Relaxed structures: Pb3Sn2HgTe6

In Pb3Sn2HgTe6, every Hg atom was replaced by Zn or Cd. Each began in the structure of Pb3Sn2HgTe6, and the atoms and the lattice relaxed within its symmetry.

Pb3Sn2HgTe6 (C2/m), relaxed in SG4 (VASP):
{"group": "C2/m", "cell": {"a": 19.517, "b": 4.458, "c": 8.826, "beta": 103.3}, "sites": [["Hg", "2c", 0, 0, 0.5], ["Pb", "2a", 0, 0, 0], ["Pb", "4i", 0.1674, 0.5, 0.3336], ["Sn", "4i", 0.1656, 0.5, 0.8307], ["Te", "4i", 0.0024, 0.5, 0.7374], ["Te", "4i", 0.1654, 0, 0.5881], ["Te", "4i", 0.1687, 0, 0.0771]]}

Pb3Sn2CdTe6 (C2/m), relaxed in SG4 (VASP):
{"group": "C2/m", "cell": {"a": 19.436, "b": 4.455, "c": 8.899, "beta": 103.81}, "sites": [["Cd", "2c", 0, 0, 0.5], ["Pb", "2a", 0, 0, 0], ["Pb", "4i", 0.1677, 0.5, 0.3336], ["Sn", "4i", 0.1651, 0.5, 0.8312], ["Te", "4i", 0.0006, 0.5, 0.7349], ["Te", "4i", 0.1605, 0, 0.5854], ["Te", "4i", 0.169, 0, 0.078]]}
